Relaxed structures: Co3AgAl4

Hydrostatic pressure was applied to Co3AgAl4. The atoms and the lattice relaxed at each pressure.

Co3AgAl4 (P4/mmm), relaxed in AM05 (VASP):
{"group": "P4/mmm", "cell": {"a": 2.819, "c": 12.486}, "sites": [["Ag", "1b", 0, 0, 0.5], ["Al", "2h", 0.5, 0.5, 0.1139], ["Al", "2h", 0.5, 0.5, 0.3411], ["Co", "1a", 0, 0, 0], ["Co", "2g", 0, 0, 0.2297]]}

Co3AgAl4 (P4/mmm), relaxed in HSE06 (our DFT code):
{"group": "P4/mmm", "cell": {"a": 2.785, "c": 12.856}, "sites": [["Ag", "1b", 0, 0, 0.5], ["Al", "2h", 0.5, 0.5, 0.1106], ["Al", "2h", 0.5, 0.5, 0.3342], ["Co", "1a", 0, 0, 0], ["Co", "2g", 0, 0, 0.2238]]}

Co3AgAl4 (P4/mmm), relaxed in HSE12s (our DFT code):
{"group": "P4/mmm", "cell": {"a": 2.775, "c": 12.893}, "sites": [["Ag", "1b", 0, 0, 0.5], ["Al", "2h", 0.5, 0.5, 0.1101], ["Al", "2h", 0.5, 0.5, 0.3318], ["Co", "1a", 0, 0, 0], ["Co", "2g", 0, 0, 0.222]]}

Co3AgAl4 (P4/mmm), at 1.5 GPa, relaxed in r2SCAN (our DFT code):
{"group": "P4/mmm", "cell": {"a": 2.804, "c": 12.596}, "sites": [["Ag", "1b", 0, 0, 0.5], ["Al", "2h", 0.5, 0.5, 0.1129], ["Al", "2h", 0.5, 0.5, 0.3391], ["Co", "1a", 0, 0, 0], ["Co", "2g", 0, 0, 0.2278]]}

Co3AgAl4 (P4/mmm), at 1.5 GPa, relaxed in PBEsol (our DFT code):
{"group": "P4/mmm", "cell": {"a": 2.809, "c": 12.482}, "sites": [["Ag", "1b", 0, 0, 0.5], ["Al", "2h", 0.5, 0.5, 0.1138], ["Al", "2h", 0.5, 0.5, 0.3409], ["Co", "1a", 0, 0, 0], ["Co", "2g", 0, 0, 0.2296]]}

Co3AgAl4 (P4/mmm), at 1.5 GPa, relaxed in AM05 (VASP):
{"group": "P4/mmm", "cell": {"a": 2.813, "c": 12.418}, "sites": [["Ag", "1b", 0, 0, 0.5], ["Al", "2h", 0.5, 0.5, 0.1142], ["Al", "2h", 0.5, 0.5, 0.3418], ["Co", "1a", 0, 0, 0], ["Co", "2g", 0, 0, 0.2301]]}

Co3AgAl4 (P4/mmm), at 1.5 GPa, relaxed in HSE06 (our DFT code):
{"group": "P4/mmm", "cell": {"a": 2.779, "c": 12.785}, "sites": [["Ag", "1b", 0, 0, 0.5], ["Al", "2h", 0.5, 0.5, 0.1109], ["Al", "2h", 0.5, 0.5, 0.3351], ["Co", "1a", 0, 0, 0], ["Co", "2g", 0, 0, 0.2245]]}

Co3AgAl4 (P4/mmm), at 1.5 GPa, relaxed in HSE12s (our DFT code):
{"group": "P4/mmm", "cell": {"a": 2.769, "c": 12.816}, "sites": [["Ag", "1b", 0, 0, 0.5], ["Al", "2h", 0.5, 0.5, 0.1104], ["Al", "2h", 0.5, 0.5, 0.3327], ["Co", "1a", 0, 0, 0], ["Co", "2g", 0, 0, 0.2227]]}

Co3AgAl4 (P4/mmm), at 3 GPa, relaxed in r2SCAN (our DFT code):
{"group": "P4/mmm", "cell": {"a": 2.799, "c": 12.528}, "sites": [["Ag", "1b", 0, 0, 0.5], ["Al", "2h", 0.5, 0.5, 0.1132], ["Al", "2h", 0.5, 0.5, 0.3398], ["Co", "1a", 0, 0, 0], ["Co", "2g", 0, 0, 0.2283]]}

Co3AgAl4 (P4/mmm), at 3 GPa, relaxed in PBEsol (our DFT code):
{"group": "P4/mmm", "cell": {"a": 2.803, "c": 12.42}, "sites": [["Ag", "1b", 0, 0, 0.5], ["Al", "2h", 0.5, 0.5, 0.114], ["Al", "2h", 0.5, 0.5, 0.3415], ["Co", "1a", 0, 0, 0], ["Co", "2g", 0, 0, 0.23]]}

Co3AgAl4 (P4/mmm), at 3 GPa, relaxed in AM05 (VASP):
{"group": "P4/mmm", "cell": {"a": 2.808, "c": 12.354}, "sites": [["Ag", "1b", 0, 0, 0.5], ["Al", "2h", 0.5, 0.5, 0.1144], ["Al", "2h", 0.5, 0.5, 0.3423], ["Co", "1a", 0, 0, 0], ["Co", "2g", 0, 0, 0.2305]]}

Co3AgAl4 (P4/mmm), at 3 GPa, relaxed in HSE06 (our DFT code):
{"group": "P4/mmm", "cell": {"a": 2.773, "c": 12.723}, "sites": [["Ag", "1b", 0, 0, 0.5], ["Al", "2h", 0.5, 0.5, 0.1111], ["Al", "2h", 0.5, 0.5, 0.3358], ["Co", "1a", 0, 0, 0], ["Co", "2g", 0, 0, 0.225]]}

Co3AgAl4 (P4/mmm), at 3 GPa, relaxed in HSE12s (our DFT code):
{"group": "P4/mmm", "cell": {"a": 2.764, "c": 12.743}, "sites": [["Ag", "1b", 0, 0, 0.5], ["Al", "2h", 0.5, 0.5, 0.1106], ["Al", "2h", 0.5, 0.5, 0.3336], ["Co", "1a", 0, 0, 0], ["Co", "2g", 0, 0, 0.2233]]}

Co3AgAl4 (P4/mmm), at 6 GPa, relaxed in r2SCAN (our DFT code):
{"group": "P4/mmm", "cell": {"a": 2.789, "c": 12.401}, "sites": [["Ag", "1b", 0, 0, 0.5], ["Al", "2h", 0.5, 0.5, 0.1137], ["Al", "2h", 0.5, 0.5, 0.341], ["Co", "1a", 0, 0, 0], ["Co", "2g", 0, 0, 0.2292]]}

Co3AgAl4 (P4/mmm), at 6 GPa, relaxed in PBEsol (our DFT code):
{"group": "P4/mmm", "cell": {"a": 2.793, "c": 12.294}, "sites": [["Ag", "1b", 0, 0, 0.5], ["Al", "2h", 0.5, 0.5, 0.1144], ["Al", "2h", 0.5, 0.5, 0.3427], ["Co", "1a", 0, 0, 0], ["Co", "2g", 0, 0, 0.2308]]}

Co3AgAl4 (P4/mmm), at 6 GPa, relaxed in AM05 (VASP):
{"group": "P4/mmm", "cell": {"a": 2.797, "c": 12.244}, "sites": [["Ag", "1b", 0, 0, 0.5], ["Al", "2h", 0.5, 0.5, 0.1147], ["Al", "2h", 0.5, 0.5, 0.3433], ["Co", "1a", 0, 0, 0], ["Co", "2g", 0, 0, 0.2312]]}

Co3AgAl4 (P4/mmm), at 6 GPa, relaxed in HSE06 (our DFT code):
{"group": "P4/mmm", "cell": {"a": 2.761, "c": 12.614}, "sites": [["Ag", "1b", 0, 0, 0.5], ["Al", "2h", 0.5, 0.5, 0.1116], ["Al", "2h", 0.5, 0.5, 0.337], ["Co", "1a", 0, 0, 0], ["Co", "2g", 0, 0, 0.2258]]}

Co3AgAl4 (P4/mmm), at 6 GPa, relaxed in HSE12s (our DFT code):
{"group": "P4/mmm", "cell": {"a": 2.753, "c": 12.614}, "sites": [["Ag", "1b", 0, 0, 0.5], ["Al", "2h", 0.5, 0.5, 0.111], ["Al", "2h", 0.5, 0.5, 0.3351], ["Co", "1a", 0, 0, 0], ["Co", "2g", 0, 0, 0.2244]]}
